Relaxed structures: In4P3As

In In4P3As, one As atom in 4 was replaced by S, Sn or Sb. All runs used one cell of 32 atoms, in which the atoms and the lattice relaxed.

S substituting for As in In4P3As (Amm2), 1 in 4, relaxed in PBE (GPAW):
{"group": "Cmm2", "cell": {"a": 8.524, "b": 16.959, "c": 12.015}, "sites": [["As", "2b", 0, 0.5, 0.8726], ["As", "4e", 0, 0.2508, 0.3754], ["In", "4c", 0.25, 0.25, 0.5052], ["In", "4c", 0.25, 0.25, 0.9997], ["In", "4d", 0.2475, 0.5, 0.005], ["In", "4d", 0.2493, 0.5, 0.4984], ["In", "4e", 0, 0.1228, 0.2491], ["In", "4e", 0, 0.1276, 0.7462], ["In", "4e", 0, 0.371, 0.7477], ["In", "4e", 0, 0.3778, 0.2464], ["P", "2a", 0, 0, 0.3759], ["P", "2b", 0, 0.5, 0.3745], ["P", "4e", 0, 0.2486, 0.8766], ["P", "8f", 0.2483, 0.1252, 0.1248], ["P", "8f", 0.2494, 0.3761, 0.6258], ["S", "2a", 0, 0, 0.8754]]}

Sn substituting for As in In4P3As (Amm2), 1 in 4, relaxed in PBE (GPAW):
{"group": "Cmm2", "cell": {"a": 8.453, "b": 17.097, "c": 12.136}, "sites": [["As", "2b", 0, 0.5, 0.8748], ["As", "4e", 0, 0.2478, 0.3745], ["In", "4c", 0.25, 0.25, 0.5027], ["In", "4c", 0.25, 0.25, 0.9985], ["In", "4d", 0.2444, 0.5, 0.0147], ["In", "4d", 0.2494, 0, 0.4999], ["In", "4e", 0, 0.1221, 0.2476], ["In", "4e", 0, 0.1325, 0.743], ["In", "4e", 0, 0.3736, 0.747], ["In", "4e", 0, 0.3757, 0.2527], ["P", "2a", 0, 0, 0.3742], ["P", "2b", 0, 0.5, 0.3753], ["P", "4e", 0, 0.2526, 0.8736], ["P", "8f", 0.247, 0.373, 0.1275], ["P", "8f", 0.2481, 0.3741, 0.6217], ["Sn", "2a", 0, 0, 0.8703]]}

Sb substituting for As in In4P3As (Amm2), 1 in 4, relaxed in PBE (GPAW):
{"group": "Cmm2", "cell": {"a": 8.527, "b": 17.059, "c": 12.055}, "sites": [["As", "2b", 0, 0.5, 0.8749], ["As", "4e", 0, 0.2483, 0.3746], ["In", "4c", 0.25, 0.25, 0.5026], ["In", "4c", 0.25, 0.25, 0.9995], ["In", "4d", 0.2403, 0.5, 0.0113], ["In", "4d", 0.2497, 0, 0.4993], ["In", "4e", 0, 0.122, 0.2472], ["In", "4e", 0, 0.1332, 0.7415], ["In", "4e", 0, 0.3734, 0.7481], ["In", "4e", 0, 0.376, 0.251], ["P", "2a", 0, 0, 0.3749], ["P", "2b", 0, 0.5, 0.3756], ["P", "4e", 0, 0.2516, 0.8751], ["P", "8f", 0.2478, 0.3737, 0.1272], ["P", "8f", 0.2478, 0.3745, 0.6229], ["Sb", "2a", 0, 0, 0.8741]]}
